Relaxed structures: ScTaO4

In ScTaO4, every Sc atom was replaced by Al or Y. Each began in the structure of ScTaO4, and the atoms and the lattice relaxed within its symmetry.

ScTaO4 (P-4m2), unstable to distortion according to a learned potential, relaxed in r2SCAN:
{"group": "P-4m2", "cell": {"a": 3.489, "c": 5.183}, "sites": [["O", "2g", 0, 0.5, 0.1771], ["O", "2g", 0, 0.5, 0.7074], ["Sc", "1c", 0.5, 0.5, 0.5], ["Ta", "1a", 0, 0, 0]]}

AlTaO4 (P-4m2), unstable to distortion according to a learned potential, relaxed in r2SCAN:
{"group": "P-4m2", "cell": {"a": 3.382, "c": 5.15}, "sites": [["Al", "1c", 0.5, 0.5, 0.5], ["O", "2g", 0, 0.5, 0.168], ["O", "2g", 0, 0.5, 0.6689], ["Ta", "1a", 0, 0, 0]]}

AlTaO4 (P-4m2), held on the lattice of ScTaO4, relaxed in r2SCAN:
{"group": "P-4m2", "cell": {"a": 3.489, "c": 5.182}, "sites": [["Al", "1c", 0.5, 0.5, 0.5], ["O", "2g", 0, 0.5, 0.1587], ["O", "2g", 0, 0.5, 0.6648], ["Ta", "1a", 0, 0, 0]]}
